Relaxed structures: GeSiO4

One point defect at a time was put into GeSiO4: O vacancy (site 1 of 4); Ge-on-Si antisite. The perfect cell has 24 atoms. Its lattice was held, and the atoms relaxed.

GeSiO4 (Pc), relaxed in PBE+D3 (CP2K):
{"group": "Pc", "cell": {"a": 4.995, "b": 5.052, "c": 8.534, "beta": 125.72}, "sites": [["Ge", "2a", 0.6225, 0.315, 0.6247], ["O", "2a", 0.2358, 0.2243, 0.4162], ["O", "2a", 0.6008, 0.3542, 0.1815], ["O", "2a", 0.7542, 0.1239, 0.8313], ["O", "2a", 0.9121, 0.2803, 0.5707], ["Si", "2a", 0.8745, 0.1854, 0.3756]]}

A neutral O vacancy (site 1 of 4) in GeSiO4 (Pc), 24-atom cell, relaxed in LDA (VASP):
23
Lattice="-4.9745 5.0344 0 4.9745 5.0344 0 -4.9665 0 -6.9323" pbc="T T T"
O -8.322 5.942 -6.559
O -3.424 6.315 -6.252
Si -4.875 1.018 -6.076
Si -5.025 6.084 -6.052
O -5.364 4.536 -5.688
O -0.504 4.598 -5.656
O -5.449 6.98 -4.755
O -4.948 1.947 -4.738
Ge -4.902 3.616 -4.297
Ge -0.035 3.571 -4.344
O -3.318 8.835 -4.044
O -3.33 4.195 -3.804
O -0.872 3.973 -2.869
O -0.936 8.884 -2.916
Si -2.53 8.921 -2.618
Si -2.426 4.15 -2.461
O 2.076 5.297 -1.917
O -2.986 7.682 -1.697
O -2.958 3.016 -1.448
Ge -2.43 6.125 -1.111
Ge 2.467 6.517 -0.765
O -0.809 6.466 -0.492
O -0.825 1.561 -0.372

A neutral O vacancy (site 1 of 4) in GeSiO4 (Pc), 24-atom cell, relaxed in PBE+D3 (CP2K):
23
Lattice="-4.9952 5.0524 0.0019 4.9952 5.0524 -0.0019 -4.9845 0 -6.9268" pbc="T T T"
O -8.337 5.989 -6.492
O -3.408 6.294 -6.221
Si -4.903 0.995 -6.072
Si -5.032 6.076 -6.053
O -5.395 4.506 -5.732
O -0.513 4.564 -5.704
O -5.057 1.892 -4.695
O -5.472 6.94 -4.716
Ge -4.937 3.599 -4.296
Ge -0.031 3.553 -4.347
O -3.297 8.825 -4.074
O -3.317 4.177 -3.831
O -0.924 8.945 -2.874
O -0.861 3.994 -2.84
Si -2.542 8.995 -2.623
Si -2.434 4.18 -2.458
O 2.048 5.413 -2.036
O -3.02 7.813 -1.62
O -2.98 3.11 -1.366
Ge -2.449 6.193 -1.105
Ge 2.478 6.556 -0.778
O -0.772 6.507 -0.509
O -0.794 1.541 -0.422

A neutral Ge-on-Si antisite in GeSiO4 (Pc), 24-atom cell, relaxed in LDA (VASP):
24
Lattice="-4.9745 5.0344 0 4.9745 5.0344 0 -4.9665 0 -6.9323" pbc="T T T"
O -8.388 6.065 -6.413
O -3.412 6.227 -6.372
Si -4.996 0.916 -6.076
Si -4.985 5.966 -6.063
O -5.286 4.412 -5.716
O -0.44 4.421 -5.733
O -5.405 6.835 -4.752
O -0.339 6.839 -4.75
Ge -0.032 3.439 -4.358
Ge -4.924 3.436 -4.325
O -3.296 8.632 -4.061
O -3.241 3.612 -3.931
O -5.768 3.892 -2.877
O -0.868 3.902 -2.913
Si -2.452 4.113 -2.607
Ge -2.5 9.142 -2.604
O -2.811 5.668 -2.307
O 2.06 5.764 -2.28
O -2.83 3.291 -1.253
O 2.043 3.205 -1.173
Ge -2.513 6.583 -0.857
Ge 2.459 6.672 -0.845
O -0.841 1.401 -0.46
O -0.835 6.392 -0.462

A neutral Ge-on-Si antisite in GeSiO4 (Pc), 24-atom cell, relaxed in PBE+D3 (CP2K):
24
Lattice="-4.9952 5.0524 0.0019 4.9952 5.0524 -0.0019 -4.9845 0 -6.9268" pbc="T T T"
O -8.404 6.071 -6.363
O -3.406 6.244 -6.323
Si -5.016 0.907 -6.072
Si -5.002 5.975 -6.059
O -5.327 4.402 -5.752
O -0.471 4.414 -5.769
O -5.454 6.82 -4.725
O -0.363 6.826 -4.722
Ge -0.037 3.439 -4.36
Ge -4.938 3.437 -4.323
O -3.286 8.65 -4.097
O -3.218 3.616 -3.957
O -0.854 3.92 -2.875
O -5.762 3.914 -2.835
Si -2.46 4.14 -2.606
Ge -2.51 9.186 -2.603
O -2.84 5.712 -2.341
O 2.043 5.819 -2.312
O -2.866 3.344 -1.227
O 2.025 3.246 -1.137
Ge -2.523 6.613 -0.849
Ge 2.469 6.713 -0.84
O -0.812 1.42 -0.486
O -0.805 6.428 -0.489
